CrMo2Os6Si3 (Immm)

CrMo2Os6Si3 was modelled from CrFe2Si (Fm-3m) by replacing 66.7% of the Cr by Mo in an ordered pattern, then replacing Fe by Os.

Method
Structure relaxed by PBEsol in our DFT code. Relaxed separately: the hybrid HSE06 (our DFT code) and r2SCAN (our DFT code).

Computing times, on virtual CPUs of a shared AMD EPYC server
Method | k-points | One run
PBEsol (our DFT code) | 8×8×8 | 93 s on 1 CPU
OFR2 (VASP) | 8×8×8 | not given
r2SCAN (our DFT code) | 8×8×8 | 98 s on 1 CPU
HSE06 (our DFT code) | 8×8×8 | 2.1 min on 16 CPUs
PBEsol+DMFT (w2dynamics) | 8×8×8 | not given
One run is the wall time to compute the 12-atom cell from scratch, at fixed geometry with those k-points, plus any analysis of its bands, orbitals and charges, which differs between methods. DMFT's k-points and times are for primitive cells, which can have fewer atoms, and one run covers its bands and all the iterations of its loop.

The cell's proportions changed by 34% as it relaxed. A machine-learned potential finds that this structure, once disturbed, distorts and gains at least 27 meV per atom. The properties listed below are for a state with no moment on Cr. HSE06 tends to make a metal's bands too wide and its moments too large, so a GGA is often nearer to measurement. The density of states is a broadened average over interpolated bands, and can be 20% or more from the value at the Fermi level itself.

Structure
The crystal is orthorhombic, Immm (No. 71), with a = 3.991 Å, b = 6.993 Å, c = 11.641 Å. Its sites are Si 4j (0, 1/2, 0.1914), 2b (1/2, 0, 0); Mo 4i (0, 0, 0.1369); Cr 2c (0, 0, 1/2); Os 8l (0, 0.222, 0.3337), 4g (0, 0.295, 0).

Stability
At 0 K, PBEsol finds it unstable, with imaginary vibration at the zone centre (down to 73i cm⁻¹).

Properties
Formation energy (eV/atom): PBEsol gives −0.033, HSE06 gives 0.056, r2SCAN gives 0.014
Volume per atom (Å³): PBEsol gives 13.54, HSE06 gives 13.52, r2SCAN gives 13.67
Bulk modulus (GPa): PBEsol gives 312
Density of states within 0.4 eV of E_F (states/eV per atom): PBEsol gives 0.88, HSE06 gives 0.58, r2SCAN gives 0.79
Shear modulus (GPa): PBEsol gives 76
Debye temperature from elasticity (K): PBEsol gives 318
Highest phonon at Γ (cm⁻¹): PBEsol gives 368, r2SCAN gives 361

It has no band gap in PBEsol, and the states at the Fermi level are mainly Os d and Mo d. It has none in HSE06 either. The machine-learned potential SevenNet-0 has no result, as it relaxes the crystal to another structure. Dynamical mean-field theory (PBEsol+DMFT in w2dynamics; U = 4.5 eV and J = 0.7 eV on Cr d; U = 3.2 eV and J = 0.53 eV on Mo d) describes the paramagnet at 600 K. Such results depend on U and J. The paramagnet is a Fermi liquid. It has a mass enhancement of 1.1 and no large unscreened d moment.